Relaxed structures: MoAl2

In MoAl2, every Mo atom was replaced by Ti, Ta or W. Each began in the structure of MoAl2, and the atoms and the lattice relaxed within its symmetry.

MoAl2 (Cmcm), relaxed in LAK (VASP):
{"group": "Cmcm", "cell": {"a": 3.708, "b": 13.405, "c": 3.703}, "sites": [["Al", "4c", 0, 0.2524, 0.25], ["Al", "4c", 0, 0.4297, 0.75], ["Mo", "4c", 0, 0.0967, 0.75]]}

TiAl2 (Cmcm), relaxed in LAK (VASP):
{"group": "Cmcm", "cell": {"a": 3.968, "b": 12.937, "c": 3.79}, "sites": [["Al", "4c", 0, 0.2513, 0.25], ["Al", "4c", 0, 0.4219, 0.75], ["Ti", "4c", 0, 0.0841, 0.75]]}

TaAl2 (Cmcm), relaxed in r2SCAN (our DFT code):
{"group": "Cmcm", "cell": {"a": 3.904, "b": 13.193, "c": 3.766}, "sites": [["Al", "4c", 0, 0.2501, 0.25], ["Al", "4c", 0, 0.4242, 0.75], ["Ta", "4c", 0, 0.0864, 0.75]]}

TaAl2 (Cmcm), relaxed in PBEsol (our DFT code):
{"group": "Cmcm", "cell": {"a": 3.896, "b": 13.169, "c": 3.756}, "sites": [["Al", "4c", 0, 0.2502, 0.25], ["Al", "4c", 0, 0.4244, 0.75], ["Ta", "4c", 0, 0.0862, 0.75]]}

TaAl2 (Cmcm), relaxed in LAK (VASP):
{"group": "Cmcm", "cell": {"a": 3.932, "b": 13.271, "c": 3.789}, "sites": [["Al", "4c", 0, 0.2503, 0.25], ["Al", "4c", 0, 0.4245, 0.75], ["Ta", "4c", 0, 0.0867, 0.75]]}

WAl2 (Cmcm), relaxed in r2SCAN (our DFT code):
{"group": "Cmcm", "cell": {"a": 3.709, "b": 13.194, "c": 3.679}, "sites": [["Al", "4c", 0, 0.2522, 0.25], ["Al", "4c", 0, 0.4299, 0.75], ["W", "4c", 0, 0.0956, 0.75]]}

WAl2 (Cmcm), relaxed in PBEsol (our DFT code):
{"group": "Cmcm", "cell": {"a": 3.709, "b": 13.156, "c": 3.67}, "sites": [["Al", "4c", 0, 0.2521, 0.25], ["Al", "4c", 0, 0.4296, 0.75], ["W", "4c", 0, 0.0952, 0.75]]}

WAl2 (Cmcm), relaxed in LAK (VASP):
{"group": "Cmcm", "cell": {"a": 3.722, "b": 13.268, "c": 3.707}, "sites": [["Al", "4c", 0, 0.252, 0.25], ["Al", "4c", 0, 0.4303, 0.75], ["W", "4c", 0, 0.0957, 0.75]]}

TiAl2 (Cmcm), held on the lattice of MoAl2, relaxed in r2SCAN (our DFT code):
{"group": "Cmcm", "cell": {"a": 3.69, "b": 13.289, "c": 3.675}, "sites": [["Al", "4c", 0, 0.2515, 0.25], ["Al", "4c", 0, 0.4221, 0.75], ["Ti", "4c", 0, 0.0858, 0.75]]}

TiAl2 (Cmcm), held on the lattice of MoAl2, relaxed in PBEsol (our DFT code):
{"group": "Cmcm", "cell": {"a": 3.679, "b": 13.253, "c": 3.667}, "sites": [["Al", "4c", 0, 0.2517, 0.25], ["Al", "4c", 0, 0.4226, 0.75], ["Ti", "4c", 0, 0.0855, 0.75]]}

TiAl2 (Cmcm), held on the lattice of MoAl2, relaxed in LAK (VASP):
{"group": "Cmcm", "cell": {"a": 3.708, "b": 13.405, "c": 3.702}, "sites": [["Al", "4c", 0, 0.2519, 0.25], ["Al", "4c", 0, 0.4223, 0.75], ["Ti", "4c", 0, 0.0862, 0.75]]}
